Relaxed structures: NiCuAl2

One point defect at a time was put into NiCuAl2: Al vacancy (next to 9 Al and 3 Ni); Ni-on-Al antisite (next to 9 Al and 3 Ni). The perfect cell has 36 atoms. Its lattice was held, and the atoms relaxed.

NiCuAl2 (Cm), relaxed in r2SCAN:
{"group": "Cm", "cell": {"a": 4.714, "b": 2.721, "c": 8.295, "beta": 100.92}, "sites": [["Al", "2a", 0.2579, 0, 0.7743], ["Al", "2a", 0.4957, 0, 0.4864], ["Cu", "2a", 0.2469, 0.5, 0.2401], ["Ni", "2a", 0.4995, 0.5, 0.9992]]}

NiCuAl2 (Cm), relaxed in PBEsol:
{"group": "Cm", "cell": {"a": 4.719, "b": 2.725, "c": 8.274, "beta": 100.96}, "sites": [["Al", "2a", 0.2582, 0, 0.7752], ["Al", "2a", 0.4953, 0, 0.4851], ["Cu", "2a", 0.2466, 0.5, 0.2395], ["Ni", "2a", 0.4999, 0.5, 0.0002]]}

NiCuAl2 (Cm), relaxed in r2SCAN+rVV10:
{"group": "Cm", "cell": {"a": 4.7, "b": 2.713, "c": 8.28, "beta": 100.91}, "sites": [["Al", "2a", 0.0043, 0.5, 0.5137], ["Al", "2a", 0.2421, 0.5, 0.2258], ["Cu", "2a", 0.2532, 0, 0.7601], ["Ni", "2a", 0.0004, 0, 0.0004]]}

A neutral Al vacancy (next to 9 Al and 3 Ni) in NiCuAl2 (Cm), 36-atom cell, relaxed in r2SCAN:
35
Lattice="-8.1641 0 0 -4.082 7.0703 0 1.3607 -0.7856 -8.1452" pbc="T T T"
Ni -5.436 1.567 -8.129
Ni -2.717 1.606 -8.137
Ni -0.008 1.556 -8.121
Ni -6.794 3.943 -8.121
Ni -4.029 3.97 -8.139
Ni -1.439 3.973 -8.134
Ni -2.731 6.218 -8.139
Ni -8.192 6.263 -8.137
Ni -5.4 6.26 -8.144
Al -5.47 -0.047 -6.316
Al -2.718 -0.002 -6.34
Al 0.025 -0.046 -6.308
Al -6.804 2.357 -6.305
Al -4.055 2.403 -6.316
Al -1.386 2.405 -6.309
Al -8.218 4.711 -6.309
Al -5.391 4.715 -6.308
Al -6.803 0.779 -3.971
Al -4.082 0.786 -3.972
Al -1.36 0.788 -3.97
Al -5.437 3.146 -3.971
Al -2.718 3.148 -3.955
Al -9.528 5.494 -3.955
Al -6.805 5.497 -3.97
Al -4.071 5.493 -3.97
Al -8.175 3.149 -3.947
Cu -5.438 1.569 -1.956
Cu -2.724 1.57 -1.957
Cu -4.095 3.92 -1.956
Cu -10.885 6.3 -1.956
Cu -8.164 6.288 -1.957
Cu -5.435 6.28 -1.98
Cu -8.163 1.562 -1.943
Cu -9.529 3.93 -1.912
Cu -6.795 3.931 -1.943

A neutral Al vacancy (next to 9 Al and 3 Ni) in NiCuAl2 (Cm), 36-atom cell, relaxed in PBEsol:
35
Lattice="-8.1738 0 0 -4.0869 7.0787 0 1.3623 -0.7865 -8.1228" pbc="T T T"
Ni -5.439 1.567 -8.111
Ni -0.011 1.555 -8.103
Ni -6.801 3.951 -8.103
Ni -1.454 3.985 -8.12
Al -5.479 -0.053 -6.307
Al 0.029 -0.051 -6.298
Al -2.721 -0.002 -6.335
Al -6.812 2.36 -6.296
Al -4.056 2.412 -6.307
Al -1.39 2.414 -6.3
Al -8.234 4.716 -6.3
Al -5.39 4.72 -6.298
Al -4.088 0.787 -3.95
Al -4.073 5.498 -3.955
Al -6.812 0.782 -3.949
Al -1.361 0.79 -3.949
Al -5.445 3.148 -3.949
Al -8.185 3.152 -3.916
Al -2.721 3.154 -3.938
Al -9.541 5.498 -3.938
Al -6.814 5.502 -3.949
Cu -4.1 3.923 -1.951
Cu -10.897 6.308 -1.951
Cu -5.441 6.288 -1.975
Cu -8.173 1.559 -1.927
Cu -5.445 1.57 -1.944
Cu -2.727 1.574 -1.947
Cu -9.546 3.938 -1.898
Cu -6.799 3.939 -1.927
Cu -8.175 6.294 -1.947
Ni -4.081 2.395 0
Ni -5.386 4.767 -0.003
Ni -4.097 7 -0.003
Ni -9.564 7.056 0
Ni -6.767 7.053 -0.009

A neutral Al vacancy (next to 9 Al and 3 Ni) in NiCuAl2 (Cm), 36-atom cell, relaxed in r2SCAN+rVV10:
35
Lattice="-8.1403 0 0 -4.0702 7.0497 0 1.3567 -0.7833 -8.1304" pbc="T T T"
Ni -5.42 1.562 -8.117
Ni -2.709 1.599 -8.125
Ni -0.008 1.552 -8.11
Ni -6.775 3.931 -8.11
Ni -4.016 3.959 -8.126
Ni -1.435 3.962 -8.121
Ni -8.166 6.246 -8.125
Ni -2.723 6.199 -8.126
Al -5.454 -0.048 -6.305
Al -2.71 -0.002 -6.327
Al 0.025 -0.046 -6.297
Al -6.784 2.35 -6.293
Al -4.043 2.397 -6.305
Al -1.382 2.399 -6.297
Al -8.195 4.697 -6.297
Al -5.374 4.701 -6.297
Al -6.784 0.777 -3.962
Al -4.07 0.783 -3.964
Al -1.356 0.786 -3.962
Al -5.422 3.136 -3.962
Al -6.785 5.481 -3.962
Al -4.059 5.476 -3.963
Al -8.151 3.139 -3.937
Al -2.71 3.14 -3.948
Al -9.501 5.477 -3.948
Cu -5.423 1.564 -1.951
Cu -2.716 1.566 -1.952
Cu -4.082 3.909 -1.951
Cu -10.853 6.281 -1.951
Cu -8.141 6.269 -1.952
Cu -5.419 6.262 -1.975
Cu -8.139 1.557 -1.936
Cu -9.502 3.92 -1.908
Cu -6.775 3.92 -1.936
Ni -6.744 7.027 -0.003

A neutral Ni-on-Al antisite (next to 9 Al and 3 Ni) in NiCuAl2 (Cm), 36-atom cell, relaxed in r2SCAN:
36
Lattice="-8.1641 0 0 -4.082 7.0703 0 1.3607 -0.7856 -8.1452" pbc="T T T"
Ni -5.432 1.565 -8.121
Ni -0.021 1.577 -8.122
Ni -6.819 3.943 -8.122
Al -2.721 0 -6.355
Al -5.481 -0.063 -6.328
Al 0.035 -0.056 -6.33
Al -6.805 2.358 -6.289
Al -4.047 2.421 -6.328
Al -1.393 2.421 -6.311
Al -8.236 4.709 -6.311
Al -5.377 4.711 -6.33
Ni -2.722 4.714 -6.003
Al -4.087 0.788 -3.995
Al -1.353 0.791 -3.997
Al -2.718 3.165 -3.989
Al -9.543 5.484 -3.989
Al -6.804 5.49 -3.997
Al -4.06 5.486 -4
Al -6.805 0.793 -3.949
Al -8.161 3.14 -3.896
Al -5.45 3.14 -3.949
Cu -2.717 1.569 -1.977
Cu -4.076 3.928 -1.981
Cu -10.882 6.279 -1.981
Cu -8.16 6.282 -1.977
Cu -5.444 6.286 -2.002
Cu -8.17 1.538 -1.917
Cu -5.435 1.567 -1.949
Cu -9.558 3.947 -1.935
Cu -6.778 3.95 -1.917
Ni -4.068 2.384 -0.009
Ni -5.365 4.764 -0.007
Ni -2.796 4.757 0.001
Ni -9.542 7.045 -0.009
Ni -4.087 6.977 -0.007
Ni -6.778 7.056 -0.018

A neutral Ni-on-Al antisite (next to 9 Al and 3 Ni) in NiCuAl2 (Cm), 36-atom cell, relaxed in PBEsol:
36
Lattice="-8.1738 0 0 -4.0869 7.0787 0 1.3623 -0.7865 -8.1228" pbc="T T T"
Ni -5.436 1.566 -8.106
Ni -0.025 1.58 -8.107
Ni -6.83 3.951 -8.107
Al -5.488 -0.066 -6.321
Al 0.037 -0.059 -6.323
Al -2.724 0 -6.348
Al -6.813 2.36 -6.282
Al -4.049 2.426 -6.321
Al -1.397 2.427 -6.301
Al -8.249 4.715 -6.301
Al -5.38 4.716 -6.323
Ni -2.724 4.719 -5.989
Al -4.093 0.79 -3.974
Al -1.354 0.793 -3.976
Al -2.721 3.17 -3.971
Al -9.555 5.49 -3.971
Al -6.813 5.495 -3.976
Al -4.064 5.492 -3.984
Al -6.814 0.796 -3.926
Al -8.171 3.144 -3.861
Al -5.459 3.143 -3.926
Cu -2.72 1.572 -1.968
Cu -4.08 3.932 -1.974
Cu -10.894 6.286 -1.974
Cu -8.171 6.289 -1.968
Cu -5.451 6.293 -1.995
Cu -8.182 1.533 -1.901
Cu -5.44 1.568 -1.938
Cu -9.577 3.956 -1.923
Cu -6.781 3.96 -1.901
Ni -4.071 2.388 -0.017
Ni -5.36 4.774 -0.012
Ni -2.806 4.766 -0.005
Ni -4.09 6.974 -0.012
Ni -9.552 7.051 -0.017
Ni -6.785 7.064 -0.028

A neutral Ni-on-Al antisite (next to 9 Al and 3 Ni) in NiCuAl2 (Cm), 36-atom cell, relaxed in r2SCAN+rVV10:
36
Lattice="-8.1403 0 0 -4.0702 7.0497 0 1.3567 -0.7833 -8.1304" pbc="T T T"
Ni -5.417 1.561 -8.11
Ni -0.021 1.573 -8.111
Ni -6.799 3.931 -8.111
Al -5.465 -0.062 -6.316
Al 0.035 -0.055 -6.318
Al -2.713 0 -6.343
Al -6.785 2.351 -6.276
Al -4.035 2.414 -6.316
Al -1.389 2.414 -6.299
Al -8.212 4.696 -6.299
Al -5.362 4.697 -6.318
Ni -2.715 4.7 -5.997
Al -4.075 0.786 -3.986
Al -1.349 0.789 -3.988
Al -2.71 3.156 -3.981
Al -9.515 5.469 -3.981
Al -6.784 5.474 -3.988
Al -4.048 5.47 -3.992
Al -6.785 0.791 -3.94
Al -8.137 3.131 -3.887
Al -5.434 3.131 -3.94
Cu -2.709 1.565 -1.972
Cu -4.063 3.917 -1.976
Cu -10.851 6.26 -1.976
Cu -8.137 6.264 -1.972
Cu -5.428 6.267 -1.996
Cu -8.146 1.533 -1.912
Cu -5.419 1.562 -1.944
Cu -9.531 3.936 -1.93
Cu -6.758 3.938 -1.912
Ni -4.057 2.377 -0.012
Ni -5.35 4.75 -0.009
Ni -2.787 4.742 -0.001
Ni -9.514 7.025 -0.012
Ni -6.759 7.036 -0.021
Ni -4.075 6.958 -0.009
